Relaxed structures: VTe

In VTe, every V atom was replaced by Mn, Fe, Co or Nb. Each began in the structure of VTe, and the atoms and the lattice relaxed within its symmetry.

MnTe (Cmcm), spin-polarized, relaxed in PBEsol (Quantum ESPRESSO) (doubtful):
{"group": "Cmcm", "cell": {"a": 3.97, "b": 7.336, "c": 5.967}, "sites": [["Mn", "4a", 0, 0, 0], ["Te", "4c", 0, 0.3314, 0.25]]}

FeTe (Cmcm), spin-polarized, not the ground state, relaxed in PBEsol (Quantum ESPRESSO):
{"group": "Cmcm", "cell": {"a": 3.881, "b": 6.817, "c": 5.267}, "sites": [["Fe", "4a", 0, 0, 0], ["Te", "4c", 0, 0.3324, 0.25]]}

CoTe (P63/mmc), relaxed in PBEsol (Quantum ESPRESSO):
{"group": "P6_3/mmc", "cell": {"a": 3.876, "c": 5.221}, "sites": [["Co", "2a", 0, 0, 0], ["Te", "2c", "1/3", "2/3", 0.25]]}
